Relaxed structures: CuBC4N4

In CuBC4N4, every B atom was replaced by Al, Ga or In. Each began in the structure of CuBC4N4, and the atoms and the lattice relaxed within its symmetry.

CuBC4N4 (P-43m), relaxed in LAK (VASP):
{"group": "P-43m", "cell": {"a": 5.421}, "sites": [["B", "1b", 0.5, 0.5, 0.5], ["C", "4e", 0.3315, 0.3315, 0.3315], ["Cu", "1a", 0, 0, 0], ["N", "4e", 0.208, 0.208, 0.208]]}

CuAlC4N4 (P-43m), relaxed in HSE06 (VASP):
{"group": "P-43m", "cell": {"a": 5.871}, "sites": [["Al", "1b", 0.5, 0.5, 0.5], ["C", "4e", 0.3072, 0.3072, 0.3072], ["Cu", "1a", 0, 0, 0], ["N", "4e", 0.1937, 0.1937, 0.1937]]}

CuAlC4N4 (P-43m), relaxed in PBEsol (VASP):
{"group": "P-43m", "cell": {"a": 5.811}, "sites": [["Al", "1b", 0.5, 0.5, 0.5], ["C", "4e", 0.3053, 0.3053, 0.3053], ["Cu", "1a", 0, 0, 0], ["N", "4e", 0.1894, 0.1894, 0.1894]]}

CuAlC4N4 (P-43m), relaxed in LAK (VASP):
{"group": "P-43m", "cell": {"a": 5.851}, "sites": [["Al", "1b", 0.5, 0.5, 0.5], ["C", "4e", 0.3071, 0.3071, 0.3071], ["Cu", "1a", 0, 0, 0], ["N", "4e", 0.1923, 0.1923, 0.1923]]}

CuGaC4N4 (P-43m), relaxed in HSE06 (VASP):
{"group": "P-43m", "cell": {"a": 5.867}, "sites": [["C", "4e", 0.3075, 0.3075, 0.3075], ["Cu", "1a", 0, 0, 0], ["Ga", "1b", 0.5, 0.5, 0.5], ["N", "4e", 0.194, 0.194, 0.194]]}

CuGaC4N4 (P-43m), relaxed in PBEsol (VASP):
{"group": "P-43m", "cell": {"a": 5.795}, "sites": [["C", "4e", 0.3062, 0.3062, 0.3062], ["Cu", "1a", 0, 0, 0], ["Ga", "1b", 0.5, 0.5, 0.5], ["N", "4e", 0.1902, 0.1902, 0.1902]]}

CuGaC4N4 (P-43m), relaxed in LAK (VASP):
{"group": "P-43m", "cell": {"a": 5.866}, "sites": [["C", "4e", 0.3065, 0.3065, 0.3065], ["Cu", "1a", 0, 0, 0], ["Ga", "1b", 0.5, 0.5, 0.5], ["N", "4e", 0.1921, 0.1921, 0.1921]]}

CuInC4N4 (P-43m), relaxed in HSE06 (VASP):
{"group": "P-43m", "cell": {"a": 6.094}, "sites": [["C", "4e", 0.2964, 0.2964, 0.2964], ["Cu", "1a", 0, 0, 0], ["In", "1b", 0.5, 0.5, 0.5], ["N", "4e", 0.187, 0.187, 0.187]]}

CuInC4N4 (P-43m), relaxed in PBEsol (VASP):
{"group": "P-43m", "cell": {"a": 6.018}, "sites": [["C", "4e", 0.295, 0.295, 0.295], ["Cu", "1a", 0, 0, 0], ["In", "1b", 0.5, 0.5, 0.5], ["N", "4e", 0.1832, 0.1832, 0.1832]]}

CuInC4N4 (P-43m), relaxed in LAK (VASP):
{"group": "P-43m", "cell": {"a": 6.096}, "sites": [["C", "4e", 0.2951, 0.2951, 0.2951], ["Cu", "1a", 0, 0, 0], ["In", "1b", 0.5, 0.5, 0.5], ["N", "4e", 0.1849, 0.1849, 0.1849]]}
